Relaxed structures: NaNbO3

The crystal structure of NaNbO3 was changed from Pm-3m to Pm, R3m or P4mm. The composition was held, and the atoms and the lattice relaxed within each structure's symmetry.

NaNbO3 (Pm), unstable to distortion according to a learned potential, relaxed in PBEsol (ABINIT):
{"group": "Pm", "cell": {"a": 3.947, "b": 3.911, "c": 4.003, "beta": 90.46}, "sites": [["Na", "1a", 0.8696, 0, 0.9397], ["Nb", "1b", 0.3797, 0.5, 0.41], ["O", "1a", 0.4102, 0, 0.3614], ["O", "1b", 0.4038, 0.5, 0.8734], ["O", "1b", 0.9012, 0.5, 0.3638]]}

NaNbO3 (P4mm), unstable to distortion according to a learned potential, relaxed in PBEsol (ABINIT):
{"group": "P4mm", "cell": {"a": 3.916, "c": 4.029}, "sites": [["Na", "1b", 0.5, 0.5, 0.5466], ["Nb", "1a", 0, 0, 0.0098], ["O", "1a", 0, 0, 0.4676], ["O", "2c", 0, 0.5, 0.9554]]}
